Relaxed structures: KRbCu2C4

In KRbCu2C4, every Rb atom was replaced by Na or Cs. Each began in the structure of KRbCu2C4, and the atoms and the lattice relaxed within its symmetry.

KRbCu2C4 (P4/mmm), relaxed in r2SCAN (VASP):
{"group": "P4/mmm", "cell": {"a": 4.395, "c": 19.657}, "sites": [["C", "2h", 0.5, 0.5, 0.0932], ["C", "2h", 0.5, 0.5, 0.1568], ["C", "2h", 0.5, 0.5, 0.3433], ["C", "2h", 0.5, 0.5, 0.4067], ["Cu", "1c", 0.5, 0.5, 0], ["Cu", "1d", 0.5, 0.5, 0.5], ["Cu", "2h", 0.5, 0.5, 0.25], ["K", "2g", 0, 0, 0.1249], ["Rb", "2g", 0, 0, 0.3749]]}

KRbCu2C4 (P4/mmm), relaxed in PBEsol (GPAW):
{"group": "P4/mmm", "cell": {"a": 4.352, "c": 19.68}, "sites": [["C", "2h", 0.5, 0.5, 0.0931], ["C", "2h", 0.5, 0.5, 0.1569], ["C", "2h", 0.5, 0.5, 0.3432], ["C", "2h", 0.5, 0.5, 0.4068], ["Cu", "1c", 0.5, 0.5, 0], ["Cu", "1d", 0.5, 0.5, 0.5], ["Cu", "2h", 0.5, 0.5, 0.25], ["K", "2g", 0, 0, 0.1249], ["Rb", "2g", 0, 0, 0.3748]]}

KNaCu2C4 (P4/mmm), relaxed in PBEsol (GPAW):
{"group": "P4/mmm", "cell": {"a": 4.018, "c": 19.686}, "sites": [["C", "2h", 0.5, 0.5, 0.0932], ["C", "2h", 0.5, 0.5, 0.1568], ["C", "2h", 0.5, 0.5, 0.3431], ["C", "2h", 0.5, 0.5, 0.4069], ["Cu", "1c", 0.5, 0.5, 0], ["Cu", "1d", 0.5, 0.5, 0.5], ["Cu", "2h", 0.5, 0.5, 0.25], ["K", "2g", 0, 0, 0.1253], ["Na", "2g", 0, 0, 0.3753]]}

CsKCu2C4 (P4/mmm), relaxed in PBEsol (GPAW):
{"group": "P4/mmm", "cell": {"a": 4.536, "c": 19.678}, "sites": [["C", "2h", 0.5, 0.5, 0.0931], ["C", "2h", 0.5, 0.5, 0.1569], ["C", "2h", 0.5, 0.5, 0.3431], ["C", "2h", 0.5, 0.5, 0.4068], ["Cs", "2g", 0, 0, 0.3747], ["Cu", "1c", 0.5, 0.5, 0], ["Cu", "1d", 0.5, 0.5, 0.5], ["Cu", "2h", 0.5, 0.5, 0.2499], ["K", "2g", 0, 0, 0.1248]]}

CsKCu2C4 (P4/mmm), held on the lattice of KRbCu2C4, relaxed in r2SCAN (VASP):
{"group": "P4/mmm", "cell": {"a": 4.394, "c": 19.656}, "sites": [["C", "2h", 0.5, 0.5, 0.0932], ["C", "2h", 0.5, 0.5, 0.1567], ["C", "2h", 0.5, 0.5, 0.3433], ["C", "2h", 0.5, 0.5, 0.4067], ["Cs", "2g", 0, 0, 0.3748], ["Cu", "1c", 0.5, 0.5, 0], ["Cu", "1d", 0.5, 0.5, 0.5], ["Cu", "2h", 0.5, 0.5, 0.2499], ["K", "2g", 0, 0, 0.1248]]}

CsKCu2C4 (P4/mmm), held on the lattice of KRbCu2C4, relaxed in PBEsol (GPAW):
{"group": "P4/mmm", "cell": {"a": 4.352, "c": 19.68}, "sites": [["C", "2h", 0.5, 0.5, 0.0931], ["C", "2h", 0.5, 0.5, 0.1568], ["C", "2h", 0.5, 0.5, 0.3432], ["C", "2h", 0.5, 0.5, 0.4068], ["Cs", "2g", 0, 0, 0.3746], ["Cu", "1c", 0.5, 0.5, 0], ["Cu", "1d", 0.5, 0.5, 0.5], ["Cu", "2h", 0.5, 0.5, 0.2499], ["K", "2g", 0, 0, 0.1248]]}
